Relaxed structures: Ga3AlP4

In Ga3AlP4, one P atom in 16 was replaced by Se or Sn. All runs used one cell of 32 atoms, in which the atoms and the lattice relaxed.

Se substituting for P in Ga3AlP4 (I-42m), 1 in 16, relaxed in r2SCAN:
32
Lattice="5.5222 5.5222 0 -5.4666 5.4666 -0.0035 5.4979 0.0243 10.8702" pbc="T T T"
Al -2.723 2.723 0
Ga 5.51 5.535 0.014
Al 2.706 2.816 0.069
Ga 0.127 5.395 0.117
P 1.374 1.375 1.36
P -1.363 4.097 1.367
P 4.147 4.148 1.36
P 1.425 6.885 1.367
Ga 0.016 2.741 2.739
Ga -2.725 5.479 2.729
Ga 2.781 5.506 2.739
Ga 0.043 8.247 2.729
P 1.397 4.126 4.069
P -1.338 6.861 4.054
P 4.156 6.888 4.081
P 1.424 9.621 4.074
Ga 2.766 2.756 5.419
Al 0.025 5.498 5.417
Al 5.522 5.522 5.437
Ga 2.79 8.255 5.434
P 4.145 4.128 6.774
P 1.389 6.886 6.767
P 6.916 6.899 6.774
P 4.159 9.655 6.767
Ga 2.666 5.411 8.061
Ga 5.634 8.379 8.061
Ga 5.497 2.768 8.159
Ga 8.277 5.548 8.159
P 4.132 1.39 9.506
P 1.394 4.129 9.535
P 6.896 4.148 9.488
Se 4.164 6.881 9.503

Se substituting for P in Ga3AlP4 (I-42m), 1 in 16, relaxed in PBEsol:
32
Lattice="5.5077 5.5077 0 -5.4605 5.4605 -0.0034 5.4875 0.0202 10.8397" pbc="T T T"
Al -2.719 2.719 0
Ga 5.494 5.521 0.013
Al 2.697 2.81 0.069
Ga 0.123 5.385 0.114
P 1.367 1.369 1.359
P -1.362 4.091 1.368
P 4.139 4.141 1.359
P 1.416 6.87 1.368
Ga 0.014 2.736 2.731
Ga -2.724 5.471 2.72
Ga 2.771 5.493 2.731
Ga 0.037 8.231 2.72
P -1.342 6.85 4.041
P 1.393 4.115 4.058
P 4.142 6.874 4.069
P 1.415 9.6 4.062
Ga 2.759 2.749 5.403
Al 0.022 5.486 5.402
Al 5.508 5.508 5.422
Ga 2.779 8.237 5.417
P 1.383 6.876 6.75
P 4.14 9.633 6.75
P 4.132 4.115 6.756
P 6.9 6.884 6.756
Ga 2.657 5.4 8.04
Ga 5.615 8.359 8.04
Ga 5.483 2.759 8.134
Ga 8.256 5.532 8.134
P 4.126 1.382 9.478
P 1.386 4.122 9.513
P 6.879 4.136 9.456
Se 4.154 6.861 9.475

Sn substituting for P in Ga3AlP4 (I-42m), 1 in 16, relaxed in r2SCAN:
32
Lattice="5.4914 5.4914 0 -5.4598 5.4598 0.0007 5.475 0.0164 11.101" pbc="T T T"
Al 2.637 2.855 0.191
Ga 0.092 5.4 0.163
P 1.307 1.362 1.436
P -1.354 4.04 1.431
P 4.13 4.184 1.436
P 1.452 6.846 1.431
Ga -2.734 5.448 2.756
Ga 0.044 8.225 2.756
Ga -0.027 2.7 2.858
Ga 2.791 5.519 2.858
P -1.344 6.836 4.065
P 1.388 4.103 4.161
P 1.397 9.586 4.161
P 4.124 6.858 4.265
Ga 2.785 2.706 5.477
Al -0.011 5.502 5.479
Al 5.509 5.474 5.58
Ga 2.743 8.24 5.579
P 4.114 4.059 6.888
P 1.33 6.85 6.887
P 6.923 6.869 6.888
P 4.132 9.652 6.887
Ga 2.674 5.406 8.184
Ga 5.577 8.309 8.184
Ga 5.468 2.739 8.325
Ga 8.244 5.515 8.325
P 4.111 1.38 9.709
P 1.381 4.111 9.695
P 6.855 4.128 9.702
Sn 4.116 6.867 9.7
Ga 5.471 0.021 11.081
Al 2.751 2.74 11.088

Sn substituting for P in Ga3AlP4 (I-42m), 1 in 16, relaxed in PBEsol:
32
Lattice="5.4744 5.4744 0 -5.4507 5.4507 0.0003 5.4623 0.0121 11.075" pbc="T T T"
Al 2.626 2.848 0.189
Ga 0.09 5.385 0.159
P 1.298 1.355 1.434
P -1.351 4.028 1.429
P 4.119 4.176 1.434
P 1.446 6.825 1.429
Ga -2.732 5.434 2.743
Ga 0.04 8.206 2.743
Ga -0.031 2.691 2.855
Ga 2.784 5.505 2.855
P -1.346 6.821 4.045
P 1.388 9.561 4.148
P 1.385 4.089 4.151
P 4.108 6.841 4.264
Ga 2.781 2.694 5.46
Al -0.016 5.49 5.462
Al 5.494 5.455 5.571
Ga 2.728 8.221 5.568
P 4.1 4.042 6.875
P 1.32 6.836 6.873
P 6.907 6.849 6.875
P 4.112 9.629 6.873
Ga 2.662 5.39 8.159
Ga 5.558 8.287 8.159
Ga 5.454 2.73 8.31
Ga 8.218 5.495 8.31
P 4.102 1.373 9.686
P 1.372 4.102 9.673
P 6.834 4.115 9.678
Sn 4.102 6.847 9.683
Ga 5.457 0.017 11.055
Al 2.743 2.731 11.061
